HfMn9O20 (C2/m)

The starting structure is that of TiSn9O20 (C2/m), with Sn replaced by Mn, and Ti replaced by Hf.

Method
VASP relaxed the atoms and the lattice in PBE+U, with PBE PAW potentials (O, Mn_pv, Hf_pv), a 520 eV cutoff, Gaussian smearing of 0.05 eV, U = 3.9 eV on Mn d and 4×4×3 k-points along the computed cell's own vectors. r2SCAN was run once at that geometry, with no U, from the same starting spins. The spins are collinear and spin–orbit coupling is left out, so no moment has an orbital part. An atom's moment is the part within a sphere round it, so the atoms' moments needn't add up to the cell's. In a test, such moments on V to Ni lay typically 0.2 to 0.4 μB from measured ordered moments. In a test, a search of spin orders like the one below ended with antiparallel spins for three in four known antiferromagnets, and with parallel ones for seven in eight ferromagnets.

Computing times, on virtual CPUs of a shared server
Method | k-points | Work | Runs | Total CPU time
PBE+U (VASP) | 4×4×3 | 1 cell of 30 atoms, relaxed | 5 | 4.4 h
r2SCAN (VASP) | 4×4×3 | 1 cell of 30 atoms, fixed geometry | 1 | 1.7 h
A total includes any relaxation, mostly from another method's geometry, and further runs for band edges, spin states, other properties or references, whose cells and meshes can differ.

In a metal, r2SCAN tends to overstate moments. The PBE+U formation energy is against the pure elements, each relaxed by the same method but with no U on Mn. It includes the fitted corrections of Wang et al. (2021) that the Materials Project uses: −0.687 eV for each O and −1.668 eV for each Mn. In a test on known compounds, such values lay typically 0.05 eV per atom from measured enthalpies, and over 0.18 in one case of ten. It doesn't show whether the crystal is stable against other compounds.

Structure
The crystal is monoclinic (C2/m). Its 30-atom cell in extended XYZ format, in Å:
30
Lattice="6.7451 -3.2014 -0.0351 6.7451 3.2014 -0.0351 -0.3325 0 7.0041" pbc="T T T"
O 6.745 -1.17 -0.035
O 5.299 -1.965 2.679
O 6.745 1.17 -0.035
O 4.54 0 0.984
O 0.834 0 1.878
O 11.473 0 0.307
O 3.396 0 3.174
O 5.998 0 4.546
O 5.299 1.965 2.679
O 9.358 -1.241 1.389
O 3.799 -1.241 5.545
O 7.859 -1.965 4.255
O 9.358 1.241 1.389
O 3.799 1.241 5.545
O 7.16 0 2.388
O 1.684 0 6.627
O 9.762 0 3.76
O 12.324 0 5.056
O 8.618 0 5.95
O 7.859 1.965 4.255
Mn -0.166 0 3.502
Mn 2.688 0 1.414
Mn 5.274 0 2.769
Mn 8.061 0 0.67
Mn 2.495 0 4.896
Mn 10.663 0 2.038
Mn 5.097 0 6.264
Mn 7.883 0 4.165
Mn 10.47 0 5.52
Hf 0 0 0

Spin moments in μB, in the same order of atoms:
PBE+U: −0.06 −0.11 −0.06 −0.08 −0.06 −0.06 −0.07 −0.08 −0.11 −0.09 −0.09 −0.11 −0.09 −0.09 −0.08 −0.06 −0.07 −0.06 −0.08 −0.11 3.19 3.11 3.17 3.13 3.16 3.16 3.13 3.17 3.11 0.02
r2SCAN: 0.01 0.00 0.01 0.02 0.02 0.01 0.03 0.02 0.00 0.01 0.01 0.00 0.01 0.01 0.02 0.01 0.03 0.02 0.02 0.00 2.92 2.86 2.91 2.88 2.90 2.90 2.88 2.91 2.86 0.03

Results
Property | Method and value
Net spin moment of the 30-atom cell | PBE+U gives 27.19 μB, r2SCAN gives 27.01 μB
Formation energy | PBE+U gives −1.981 eV/atom
Volume | PBE+U gives 10.08 Å³ per atom

In PBE+U the state given has parallel spins, and no gap or one of under 0.1 eV. Its spins started with sizes of 5 μB on Mn. The crystal was first relaxed from a start with parallel spins, and two other patterns of signs were then tried at that geometry. The first state is the one given. The nearest other had antiparallel spins that don't cancel, with a net moment of 3.00 μB for this cell, and lay within 1 meV per atom of Mn of it, above or below. So small a difference leaves the true order open. The relaxation kept the symmetry of the atoms and their starting spins. Any distortions of under 0.02 Å were then averaged out.